Relaxed structures: Pt5Sn

One point defect at a time was put into Pt5Sn: Sn vacancy; Pt vacancy (site 1 of 3); Pt vacancy (site 2 of 3). The perfect cell has 36 atoms. Its lattice was held, and the atoms relaxed.

A neutral Sn vacancy in Pt5Sn (Cmmm), 36-atom cell, relaxed in r2SCAN:
{"group": "Cmmm", "cell": {"a": 11.885, "b": 12.076, "c": 8.002}, "sites": [["Pt", "4g", 0.1663, 0, 0], ["Pt", "4h", 0.1618, 0, 0.5], ["Pt", "4k", 0, 0, 0.2437], ["Pt", "8n", 0, 0.3418, 0.2597], ["Pt", "8o", 0.169, 0.5, 0.2543], ["Pt", "8p", 0.1618, 0.3338, 0], ["Pt", "8q", 0.1619, 0.3401, 0.5], ["Pt", "16r", 0.1681, 0.1683, 0.2526], ["Sn", "2b", 0, 0.5, 0], ["Sn", "4i", 0, 0.1713, 0], ["Sn", "4j", 0, 0.1701, 0.5]]}

A neutral Sn vacancy in Pt5Sn (Cmmm), 36-atom cell, relaxed in PBEsol:
{"group": "Cmmm", "cell": {"a": 11.851, "b": 11.996, "c": 7.957}, "sites": [["Pt", "4g", 0.1674, 0, 0], ["Pt", "4h", 0.1626, 0, 0.5], ["Pt", "4k", 0, 0, 0.2435], ["Pt", "8n", 0, 0.3416, 0.2599], ["Pt", "8o", 0.1687, 0.5, 0.2548], ["Pt", "8p", 0.1627, 0.3339, 0], ["Pt", "8q", 0.163, 0.3393, 0.5], ["Pt", "16r", 0.1684, 0.168, 0.2523], ["Sn", "2b", 0, 0.5, 0], ["Sn", "4i", 0, 0.1716, 0], ["Sn", "4j", 0, 0.1697, 0.5]]}

A neutral Pt vacancy (site 1 of 3) in Pt5Sn (Cmmm), 36-atom cell, relaxed in r2SCAN:
{"group": "Cmmm", "cell": {"a": 11.885, "b": 12.076, "c": 8.002}, "sites": [["Pt", "2d", 0, 0, 0.5], ["Pt", "4g", 0.1725, 0.5, 0], ["Pt", "4h", 0.1592, 0.5, 0.5], ["Pt", "4i", 0, 0.337, 0], ["Pt", "4j", 0, 0.3195, 0.5], ["Pt", "8o", 0.1627, 0, 0.2477], ["Pt", "8p", 0.1647, 0.1641, 0], ["Pt", "8q", 0.1726, 0.163, 0.5], ["Pt", "16r", 0.1637, 0.3315, 0.2488], ["Sn", "4l", 0, 0.5, 0.2522], ["Sn", "8n", 0, 0.1592, 0.2391]]}

A neutral Pt vacancy (site 1 of 3) in Pt5Sn (Cmmm), 36-atom cell, relaxed in PBEsol:
{"group": "Cmmm", "cell": {"a": 11.851, "b": 11.996, "c": 7.957}, "sites": [["Pt", "2d", 0, 0, 0.5], ["Pt", "4g", 0.1716, 0.5, 0], ["Pt", "4h", 0.1607, 0.5, 0.5], ["Pt", "4i", 0, 0.3361, 0], ["Pt", "4j", 0, 0.3209, 0.5], ["Pt", "8o", 0.1641, 0, 0.248], ["Pt", "8p", 0.166, 0.1643, 0], ["Pt", "8q", 0.1719, 0.1635, 0.5], ["Pt", "16r", 0.1643, 0.3316, 0.2491], ["Sn", "4l", 0, 0.5, 0.2525], ["Sn", "8n", 0, 0.1587, 0.2384]]}

A neutral Pt vacancy (site 2 of 3) in Pt5Sn (Cmmm), 36-atom cell, relaxed in r2SCAN:
{"group": "Amm2", "cell": {"a": 8.002, "b": 12.076, "c": 11.885}, "sites": [["Pt", "2a", 0, 0, 0.0014], ["Pt", "2a", 0, 0, 0.338], ["Pt", "2b", 0.5, 0, 0.3327], ["Pt", "2b", 0.5, 0, 0.6664], ["Pt", "2b", 0.5, 0, 0.9949], ["Pt", "4c", 0.2472, 0, 0.1668], ["Pt", "4c", 0.2477, 0, 0.5024], ["Pt", "4d", 0, 0.1595, 0.5119], ["Pt", "4d", 0, 0.1618, 0.8317], ["Pt", "4d", 0, 0.1681, 0.1663], ["Pt", "4e", 0.5, 0.1622, 0.1613], ["Pt", "4e", 0.5, 0.1654, 0.5037], ["Pt", "4e", 0.5, 0.1694, 0.8323], ["Pt", "8f", 0.2473, 0.1704, 0.9951], ["Pt", "8f", 0.2488, 0.1657, 0.6702], ["Sn", "4c", 0.2432, 0, 0.8276], ["Sn", "8f", 0.2495, 0.165, 0.3332]]}

A neutral Pt vacancy (site 2 of 3) in Pt5Sn (Cmmm), 36-atom cell, relaxed in PBEsol:
{"group": "Amm2", "cell": {"a": 7.957, "b": 11.996, "c": 11.851}, "sites": [["Pt", "2a", 0, 0, 0.0008], ["Pt", "2a", 0, 0, 0.338], ["Pt", "2b", 0.5, 0, 0.3332], ["Pt", "2b", 0.5, 0, 0.6657], ["Pt", "2b", 0.5, 0, 0.9957], ["Pt", "4c", 0.2475, 0, 0.5032], ["Pt", "4c", 0.2476, 0, 0.1665], ["Pt", "4d", 0, 0.1604, 0.5113], ["Pt", "4d", 0, 0.1642, 0.8323], ["Pt", "4d", 0, 0.1674, 0.1655], ["Pt", "4e", 0.5, 0.1626, 0.1619], ["Pt", "4e", 0.5, 0.1659, 0.5037], ["Pt", "4e", 0.5, 0.1683, 0.8323], ["Pt", "8f", 0.248, 0.1692, 0.9962], ["Pt", "8f", 0.2489, 0.1663, 0.6692], ["Sn", "4c", 0.2414, 0, 0.8263], ["Sn", "8f", 0.2497, 0.1653, 0.3336]]}
